Relaxed structures: W3GeSi5

In W3GeSi5, one Si atom in 15 (site 5 of 5) was replaced by Ga or In. All runs used one cell of 27 atoms, in which the atoms and the lattice relaxed.

Ga substituting for Si (site 5 of 5) in W3GeSi5 (Cm), 1 in 15, relaxed in PBEsol (VASP):
27
Lattice="4.2752 -4.8322 0.0176 -4.2752 -4.8322 -0.0176 3.6857 0 -8.9453" pbc="T T T"
W 3.704 -6.466 -8.937
W 7.915 -4.832 -8.917
W 3.704 -3.198 -8.937
Si 1.858 -8.04 -7.906
Ga 1.834 -4.832 -7.921
Si 1.858 -1.624 -7.906
Si 4.273 -8.053 -6.95
Si 4.259 -4.832 -6.961
Si 4.273 -1.611 -6.95
W 2.467 -6.467 -5.924
W 6.723 -4.832 -5.944
W 2.467 -3.197 -5.924
Si 0.634 -4.832 -4.989
Si 4.9 -3.223 -4.96
Si 0.624 -1.609 -4.977
Si 3.057 -8.056 -3.986
Si 3.056 -4.832 -3.985
Si 3.057 -1.608 -3.986
W 1.22 -6.439 -3.018
W 5.499 -4.832 -3.001
W 1.22 -3.226 -3.018
Si -0.576 -8.054 -2.025
Si -0.575 -4.832 -2.011
Si -0.576 -1.61 -2.025
Ge -2.437 -6.441 -1.001
Ge 1.834 -4.832 -0.981
Ge -2.437 -3.223 -1.001

Ga substituting for Si (site 5 of 5) in W3GeSi5 (Cm), 1 in 15, relaxed in PBE (CP2K):
27
Lattice="4.3076 -4.8751 0.0145 -4.3076 -4.8751 -0.0145 3.7205 0 -9.0285" pbc="T T T"
W 3.738 -6.525 -9.019
W 7.979 -4.875 -8.997
W 3.738 -3.225 -9.019
Si 1.879 -8.111 -7.97
Ga 1.86 -4.875 -7.983
Si 1.879 -1.639 -7.97
Si 4.308 -8.124 -7.015
Si 4.295 -4.875 -7.027
Si 4.308 -1.626 -7.015
W 2.49 -6.527 -5.976
W 6.776 -4.875 -6.003
W 2.49 -3.223 -5.976
Si 4.94 -6.498 -5.009
Si 0.641 -4.875 -5.035
Si 4.94 -3.252 -5.009
Si 3.082 -8.127 -4.027
Si 3.081 -4.875 -4.024
Si 3.082 -1.623 -4.027
W 1.23 -6.495 -3.053
W 1.23 -3.255 -3.053
W 5.542 -4.875 -3.039
Si -0.573 -8.125 -2.05
Si -0.573 -1.625 -2.05
Si -0.572 -4.875 -2.037
Ge -2.455 -6.497 -1.006
Ge 1.851 -4.875 -0.991
Ge -2.455 -3.253 -1.006

In substituting for Si (site 5 of 5) in W3GeSi5 (Cm), 1 in 15, relaxed in PBEsol (VASP):
27
Lattice="4.3039 -4.855 0.0198 -4.3039 -4.855 -0.0198 3.706 0 -8.9951" pbc="T T T"
Si 1.869 -8.074 -7.954
In 1.823 -4.855 -7.978
Si 1.869 -1.636 -7.954
Si 4.26 -8.06 -6.965
Si 4.315 -4.855 -6.988
Si 4.26 -1.65 -6.965
W 6.756 -4.855 -5.975
W 2.491 -6.522 -5.913
W 2.491 -3.188 -5.913
Si 0.627 -8.094 -4.992
Si 0.636 -4.855 -5.014
Si 0.627 -1.616 -4.992
Si -1.226 -6.463 -4.02
Si 3.075 -4.855 -4
Si -1.226 -3.247 -4.02
W 1.223 -6.463 -3.039
W 5.538 -4.855 -3.018
W 1.223 -3.247 -3.039
Si -0.577 -8.101 -2.042
Si -0.571 -4.855 -2.023
Si -0.577 -1.609 -2.042
Ge 1.855 -8.067 -1.038
Ge 1.842 -4.855 -0.991
Ge 1.855 -1.643 -1.038
W 0.052 -6.523 -0.009
W 4.215 -4.855 0.011
W 0.052 -3.187 -0.009

In substituting for Si (site 5 of 5) in W3GeSi5 (Cm), 1 in 15, relaxed in PBE (CP2K):
27
Lattice="4.3392 -4.8994 0.0171 -4.3392 -4.8994 -0.0171 3.7425 0 -9.0797" pbc="T T T"
Si 1.889 -8.147 -8.019
In 1.843 -4.899 -8.047
Si 1.889 -1.652 -8.019
Si 4.356 -4.899 -7.055
Si 4.295 -8.132 -7.03
Si 4.295 -1.666 -7.03
W 2.516 -6.585 -5.963
W 6.813 -4.899 -6.034
W 2.516 -3.214 -5.963
Si 0.644 -4.899 -5.062
Si 0.635 -8.167 -5.038
Si 0.635 -1.631 -5.038
Si -1.233 -3.276 -4.058
Si 3.103 -4.899 -4.04
Si 3.106 -1.624 -4.041
W 1.234 -6.521 -3.074
W 5.586 -4.899 -3.056
W 1.234 -3.278 -3.074
Si -0.574 -8.175 -2.066
Si -0.574 -1.623 -2.066
Si -0.567 -4.899 -2.048
Ge 1.871 -8.14 -1.049
Ge 1.859 -4.899 -1
Ge 1.871 -1.659 -1.049
W 0.053 -6.586 -0.009
W 4.243 -4.899 0.013
W 0.053 -3.213 -0.009
